Computed properties of SrFeSn3 (I4mm)

This crystal was built from SrNiSn3 (I4mm) by replacing Ni by Fe.

How was it computed?
r2SCAN: meta-GGA DFT (VASP), gave the structure
PBEsol: plane-wave DFT (Quantum ESPRESSO), relaxed for itself
PBEsol+SOC: plane-wave DFT (VASP), at the r2SCAN geometry
PET-OMat-S: machine-learned potential, relaxed for itself

Computing times, on virtual CPUs of a shared Intel Xeon server
Method | k-points | One run
r2SCAN (VASP) | 8×8×8 | not given
r2SCAN (GPAW) | 8×8×8 | 12 min on 8 CPUs
PBEsol (Quantum ESPRESSO) | 8×8×8 | not given
PBEsol+SOC (VASP) | 8×8×8 | not given
SCAN+rVV10 (VASP) | 8×8×8 | not given
PET-OMat-S | n/a | under 1 s on 1 CPU
PBEsol+DMFT (w2dynamics) | 8×8×8 | not given
One run is the wall time to compute the 5-atom cell from scratch, at fixed geometry with those k-points, plus any analysis of its bands, orbitals and charges, which differs between methods. DMFT's k-points and times are for primitive cells, which can have fewer atoms, and one run covers its bands and all the iterations of its loop.

r2SCAN tends to overstate a metal's moments. The density of states is a broadened average over interpolated bands, and can be 20% or more from the value at the Fermi level itself. The spins were started parallel, and another order may lie lower.

What does the calculation predict?
Formation energy (eV/atom): r2SCAN gives −0.203, PBEsol gives −0.287, PET-OMat-S gives −0.248
Spin moment per atom (μB): r2SCAN gives 0.37, PBEsol gives 0.26, PBEsol+SOC gives 0.30
Volume per atom (Å³): r2SCAN gives 25.76, PBEsol gives 24.26, PET-OMat-S gives 25.67
Bulk modulus (GPa): PET-OMat-S gives 54
Density of states at E_F (states/eV per atom): r2SCAN gives 0.59, PBEsol gives 0.70, PBEsol+SOC gives 0.71

It has no band gap in r2SCAN, and the states at the Fermi level are mainly Fe d and Sn p. Dynamical mean-field theory (PBEsol+DMFT in w2dynamics; U = 6.6 eV and J = 0.82 eV on Fe d) describes the paramagnet at 600 K. Such results depend on U and J. The paramagnet is a metal whose quasiparticles are damped, so its mass enhancement is rough. It has a mass enhancement of 2.0 and unscreened d moments of up to 1.2 μB.

What is known of its stability?
At 0 K, PET-OMat-S finds no imaginary vibration in a supercell of 40 atoms.

Where are the atoms?
The crystal is tetragonal (I4mm). Its primitive cell in POSCAR format:
SrFeSn3
1.0
0 -4.8436 0
-4.8436 0 0
2.4218 -2.4218 -5.4903
Fe Sr Sn
1 1 3
Direct
0.3361 0.6639 0.3279
0.0061 0.9939 0.9879
0.5654 0.4346 0.8692
0.7522 0.7478 0.4955
0.2522 0.2478 0.4955